Tetragonal W2RhCu from first principles

This crystal was built from W2RhCo (I4/mmm) by replacing Co by Cu.

The DFT code relaxed the cell in PBEsol, with the DFT code's soft PAW datasets, plane waves to 420 eV, Gaussian smearing of 0.1 eV. A copy was also relaxed with the hybrid HSE06.

Computing times, on virtual CPUs of a shared AMD EPYC server
Method | k-points | One run
PBEsol | 14×14×14 | 45 s on 1 CPU
r2SCAN | 14×14×14 | 51 s on 1 CPU
HSE06 | 11×11×11 | 33 s on 8 CPUs
One run is the wall time to compute the 4-atom cell from scratch, at fixed geometry with those k-points, plus any analysis of its bands, orbitals and charges, which differs between methods.

The plasma energy is the unscreened one, from the bands' slopes on the Fermi surface, which was sampled on a fine grid of its own, and not on the k-mesh. It is not the plasmon's energy, which is shifted by transitions between bands. Among metals that have been measured, Drude fits to optical data mostly come within 10% of such values for simple and noble metals. They are up to about 40% lower for transition metals and their compounds, and lower still for strongly correlated ones. The mean over directions is a root mean square, and can be far from the value in any one direction: here the values in the basal plane and along c differ by a factor of up to 1.5. Spin-orbit coupling can matter with W: in tests on metals with 5d elements, it lowered the plasma energy by 5% typically and 17% at most. The resistivity is only the part that phonons cause in a perfect, ordered crystal, by the Boltzmann equation with harmonic phonons and no thermal expansion. In tests, half of 74 compounds measured 1.1 to 2 times r2SCAN's value, or 1.2 to 2.1 times PBEsol's, in part from their defects. A quarter measured more, carbides often several times as much, and a few about a third less than was computed. Spin-orbit coupling is left out, and can matter with W: in tests with Ta, W, Re, Ir and Pt, leaving it out put the resistivity 4 to 36% low. With a mean free path under about 3 nm a real metal's resistivity begins to saturate. That is left out, and may be why PBEsol puts titanium's and vanadium's about 25% high. The mean over directions is the inverse of the mean conductivity, and is near a polycrystal's value. HSE06 tends to make a metal's bands too wide and its moments too large, so a GGA is often nearer to measurement.

Formation energy (eV/atom): PBEsol gives 0.152, HSE06 gives 0.244
Volume per atom (Å³): PBEsol gives 14.06, HSE06 gives 14.18
Resistivity from phonons at 300 K (mean over directions), in μΩ cm: PBEsol gives 51.2
Drude plasma energy (mean over directions), in eV: PBEsol gives 5.64

It has no band gap in PBEsol, and the states at the Fermi level are mainly W d and Rh d. It has none in HSE06 either.

At 0 K, PBEsol finds no imaginary vibration in a supercell of 500 atoms. In PBEsol it is unstable against its elements.

The crystal is tetragonal (I4/mmm). Its primitive cell in extended XYZ format, in Å:
4
Lattice="-1.8674 1.8674 4.0322 1.8674 -1.8674 4.0322 1.8674 1.8674 -4.0322" pbc="T T T"
Cu 0 0 0
Rh 0 0 4.032
W 0 1.867 2.016
W 1.867 0 2.016